Relaxed structures: BaMgPdAl

Films of BaMgPdAl with (11-20) faces were cut to different thicknesses. Each has the bulk's composition, and bare surfaces. Indices refer to the conventional cell of the ordered crystal (R3m). The in-plane lattice was held at the bulk's, and all atoms relaxed.

BaMgPdAl (R3m), relaxed in PBEsol:
{"group": "R3m", "cell": {"a": 4.458, "c": 18.344}, "sites": [["Al", "3a", 0, 0, 0.2031], ["Ba", "3a", 0, 0, 0.9992], ["Mg", "3a", 0, 0, 0.8095], ["Pd", "3a", 0, 0, 0.5259]]}

BaMgPdAl (R3m), relaxed in r2SCAN+SOC:
{"group": "R3m", "cell": {"a": 4.512, "c": 18.587}, "sites": [["Al", "3a", 0, 0, 0.2007], ["Ba", "3a", 0, 0, 0.9994], ["Mg", "3a", 0, 0, 0.8134], ["Pd", "3a", 0, 0, 0.5242]]}

The (11-20) surface of BaMgPdAl (R3m), 4.5 Å film, relaxed in r2SCAN:
8
Lattice="6.7222 0.0299 0 -3.0637 7.194 0 0 0 15.2364" pbc="T T F"
Al 1.863 2.082 6.447
Ba -1.49 3.61 6.397
Mg 1.715 5.104 6.403
Pd -0.309 6.96 6.857
Pd 1.223 3.363 8.38
Ba 0.042 0.013 8.839
Mg 3.247 1.507 8.834
Al 0.331 5.679 8.789

The (11-20) surface of BaMgPdAl (R3m), 4.5 Å film, relaxed in PBEsol:
8
Lattice="6.6332 0.0273 0 -3.0256 7.1044 0 0 0 15.2364" pbc="T T F"
Al 1.834 2.03 6.402
Ba -1.453 3.609 6.426
Mg 1.729 5.069 6.418
Pd -0.361 6.824 6.882
Pd 1.152 3.271 8.355
Ba 0.06 0.057 8.81
Mg 3.242 1.516 8.819
Al 0.321 5.582 8.835

The (11-20) surface of BaMgPdAl (R3m), 4.5 Å film, relaxed in r2SCAN+SOC:
8
Lattice="6.7213 0.0304 0 -3.0628 7.1918 0 0 0 15.2364" pbc="T T F"
Al 1.863 2.081 6.445
Ba -1.49 3.609 6.394
Mg 1.715 5.104 6.402
Pd -0.307 6.957 6.858
Pd 1.224 3.361 8.379
Ba 0.042 0.013 8.842
Mg 3.246 1.508 8.834
Al 0.331 5.677 8.792

The (11-20) surface of BaMgPdAl (R3m), 6.7 Å film, relaxed in r2SCAN:
12
Lattice="6.7222 0.0299 0 -3.0637 7.194 0 0 0 17.4728" pbc="T T F"
Ba 5.093 3.485 6.232
Mg 1.501 5.111 6.328
Al 1.795 2.216 6.731
Pd -0.319 7.031 6.804
Mg 3.493 1.36 8.736
Pd 1.98 3.764 8.736
Al 0.165 5.586 8.736
Ba 3.728 6.961 8.736
Al 1.795 2.216 10.742
Pd -0.319 7.031 10.669
Mg 1.501 5.111 11.145
Ba 5.093 3.485 11.241

The (11-20) surface of BaMgPdAl (R3m), 6.7 Å film, relaxed in PBEsol:
12
Lattice="6.6332 0.0273 0 -3.0256 7.1044 0 0 0 17.4728" pbc="T T F"
Mg 1.506 5.103 6.332
Ba 4.97 3.476 6.357
Pd -0.422 6.9 6.842
Al 1.693 2.193 6.894
Mg 3.57 1.266 8.736
Pd 2.227 3.828 8.736
Al 0.155 5.422 8.736
Ba 3.703 6.816 8.736
Al 1.693 2.193 10.579
Pd -0.422 6.9 10.631
Ba 4.97 3.476 11.115
Mg 1.506 5.103 11.141

The (11-20) surface of BaMgPdAl (R3m), 6.7 Å film, relaxed in r2SCAN+SOC:
12
Lattice="6.7213 0.0304 0 -3.0628 7.1918 0 0 0 17.4728" pbc="T T F"
Ba 5.088 3.487 6.239
Mg 1.5 5.11 6.329
Al 1.79 2.216 6.742
Pd -0.326 7.026 6.804
Mg 3.5 1.354 8.736
Pd 2.003 3.773 8.736
Al 0.167 5.582 8.736
Ba 3.73 6.954 8.736
Al 1.79 2.216 10.73
Pd -0.326 7.026 10.668
Mg 1.5 5.11 11.143
Ba 5.088 3.487 11.234

The (11-20) surface of BaMgPdAl (R3m), 8.9 Å film, relaxed in r2SCAN:
16
Lattice="6.7222 0.0299 0 -3.0637 7.194 0 0 0 19.7092" pbc="T T F"
Ba 5.266 3.256 6.095
Mg 1.682 5.007 6.468
Al 1.983 2.216 6.619
Pd 3.473 0.198 6.849
Ba 6.614 0.105 8.58
Al -0.022 5.687 8.606
Pd 0.997 3.29 8.752
Mg 3.138 1.423 9.008
Mg 1.606 5.02 10.701
Pd -0.535 6.887 10.957
Al 1.51 2.09 11.104
Ba 5.082 3.702 11.129
Pd 1.941 3.795 12.86
Al 0.451 5.813 13.09
Mg 3.213 1.41 13.241
Ba 3.734 6.853 13.614

The (11-20) surface of BaMgPdAl (R3m), 8.9 Å film, relaxed in PBEsol:
16
Lattice="6.6332 0.0273 0 -3.0256 7.1044 0 0 0 19.7092" pbc="T T F"
Ba 5.19 3.218 6.212
Mg 1.714 4.935 6.518
Al 1.922 2.127 6.635
Pd 3.476 0.197 6.879
Ba 6.512 0.124 8.625
Al -0.081 5.622 8.615
Pd 0.94 3.238 8.755
Mg 3.144 1.447 9.044
Mg 1.631 4.999 10.665
Pd -0.573 6.79 10.955
Al 1.432 2.07 11.095
Ba 4.999 3.676 11.084
Pd 1.963 3.749 12.83
Al 0.409 5.679 13.075
Mg 3.227 1.383 13.191
Ba 3.677 6.77 13.497

The (11-20) surface of BaMgPdAl (R3m), 8.9 Å film, relaxed in r2SCAN+SOC:
16
Lattice="6.7213 0.0304 0 -3.0628 7.1918 0 0 0 19.7092" pbc="T T F"
Ba 5.265 3.257 6.098
Mg 1.683 5.003 6.472
Al 1.981 2.213 6.617
Pd 3.468 0.194 6.845
Ba 6.613 0.108 8.582
Al -0.021 5.688 8.608
Pd 1.001 3.291 8.751
Mg 3.139 1.424 9.006
Mg 1.607 5.02 10.703
Pd -0.53 6.887 10.958
Al 1.511 2.092 11.101
Ba 5.081 3.704 11.127
Pd 1.937 3.79 12.864
Al 0.45 5.809 13.093
Mg 3.214 1.407 13.237
Ba 3.733 6.853 13.611

The (11-20) surface of BaMgPdAl (R3m), 11.2 Å film, relaxed in r2SCAN:
20
Lattice="6.7222 0.0299 0 -3.0637 7.194 0 0 0 21.9456" pbc="T T F"
Ba 5.335 3.198 6.108
Mg 1.705 5.008 6.423
Al 2.07 2.223 6.638
Pd 3.575 0.226 6.874
Ba 3.592 7.221 8.511
Al 0.125 5.726 8.649
Pd 1.083 3.333 8.729
Mg 3.18 1.432 9.074
Al 1.328 2.131 10.973
Ba 4.971 3.868 10.973
Mg 1.471 4.931 10.973
Pd -0.468 6.871 10.973
Mg 3.18 1.432 12.872
Pd 1.083 3.333 13.217
Al 0.125 5.726 13.297
Ba 3.592 7.221 13.434
Pd 3.575 0.226 15.071
Al 2.07 2.223 15.307
Mg 1.705 5.008 15.523
Ba 5.335 3.198 15.838

The (11-20) surface of BaMgPdAl (R3m), 11.2 Å film, relaxed in PBEsol:
20
Lattice="6.6332 0.0273 0 -3.0256 7.1044 0 0 0 21.9456" pbc="T T F"
Ba 5.272 3.161 6.251
Mg 1.73 4.944 6.458
Al 2.033 2.145 6.686
Pd 3.597 0.238 6.932
Ba 3.527 7.117 8.578
Pd 1.025 3.275 8.74
Al 0.078 5.653 8.662
Mg 3.195 1.454 9.145
Al 1.22 2.08 10.973
Ba 4.891 3.866 10.973
Mg 1.484 4.89 10.973
Pd -0.544 6.774 10.973
Mg 3.195 1.454 12.801
Pd 1.025 3.275 13.206
Al 0.078 5.653 13.284
Ba 3.527 7.117 13.368
Pd 3.597 0.238 15.013
Al 2.033 2.145 15.26
Mg 1.73 4.944 15.488
Ba 5.272 3.161 15.695

The (11-20) surface of BaMgPdAl (R3m), 11.2 Å film, relaxed in r2SCAN+SOC:
20
Lattice="6.7213 0.0304 0 -3.0628 7.1918 0 0 0 21.9456" pbc="T T F"
Ba 5.338 3.2 6.111
Mg 1.71 5.008 6.424
Al 2.074 2.224 6.643
Pd 3.576 0.226 6.875
Ba 3.591 7.221 8.513
Al 0.123 5.724 8.646
Pd 1.084 3.333 8.73
Mg 3.18 1.429 9.077
Al 1.323 2.128 10.973
Ba 4.967 3.869 10.973
Mg 1.469 4.932 10.973
Pd -0.474 6.867 10.973
Mg 3.18 1.429 12.869
Pd 1.084 3.333 13.215
Al 0.123 5.724 13.299
Ba 3.591 7.221 13.433
Pd 3.576 0.226 15.071
Al 2.074 2.224 15.303
Mg 1.71 5.008 15.522
Ba 5.338 3.2 15.834
